Crystal record: ZrTiPd2Si2 (R3m)

This crystal was derived from ZrTiPt2Si2 (R3m; itself made from TiPtGe by substitution) by replacing Pt by Pd.

We optimised the atoms and lattice with plane-wave HSE06 in VASP, keeping the symmetry. For comparison we relaxed it with r2SCAN (VASP), the machine-learned potential SevenNet-0+D3(BJ) and LAK (VASP).

Computing times, on virtual CPUs of a shared AMD EPYC server
Method | k-points | One run
HSE06 (VASP) | 3×3×3 | 6.4 min on 2 CPUs
r2SCAN (VASP) | 7×7×7 | 4.5 min on 1 CPU
LAK (VASP) | 7×7×7 | 3 min on 2 CPUs
OFR2 (VASP) | 7×7×7 | 2 min on 1 CPU
HSEsol (VASP) | 4×4×4 | 5.4 min on 16 CPUs
SevenNet-0+D3(BJ) | n/a | under 1 s on 1 CPU
One run is the wall time to compute the 6-atom cell from scratch, at fixed geometry with those k-points, plus any analysis of its bands, orbitals and charges, which differs between methods. Semilocal runs correct the energies, forces and stresses of HSE06 (VASP) and HSEsol (VASP) for a coarse k-mesh, and a single run's time leaves them out.

The HSE06 k-mesh is coarse, which can put its gap about 0.1 eV off.

The crystal is trigonal (R3m). Its primitive cell in JSON:
{"lattice_angstrom": [[2.0985, 3.6347, 0.0], [-2.0985, 3.6347, 0.0], [0.0, -2.4231, 6.8774]], "species": ["Si", "Si", "Ti", "Zr", "Pd", "Pd"], "fractional": [[0.252, 0.252, 0.756], [0.7473, 0.7473, 0.2419], [0.0, 0.0, 0.9999], [0.4997, 0.4997, 0.4992], [0.8788, 0.8788, 0.6363], [0.3722, 0.3722, 0.1167]]}

Property | HSE06 | r2SCAN | SevenNet-0+D3(BJ) | LAK
Band gap (eV) | 1.10 | 0.86 | n/a | 0.91
Formation energy (eV/atom) | −0.832 | −0.763 | −0.698 | n/a
Volume per atom (Å³) | 17.49 | 17.70 | 17.34 | 18.27
Bulk modulus (GPa) | 157 | 153 | 153 | n/a
Harmonic-mean electron mass (m_e) | n/a | 0.959 | n/a | n/a
Harmonic-mean hole mass (m_e) | n/a | 0.69 | n/a | n/a
Shear modulus (GPa) | 64 | 62 | 8 | n/a
Debye temperature from elasticity (K) | 404 | 399 | 148 | n/a

In HSE06 the gap is indirect; the valence edge is mainly Ti d, Zr d and Pd p.

At 0 K, PBEsol in the program Quantum ESPRESSO finds no imaginary vibration at the zone centre.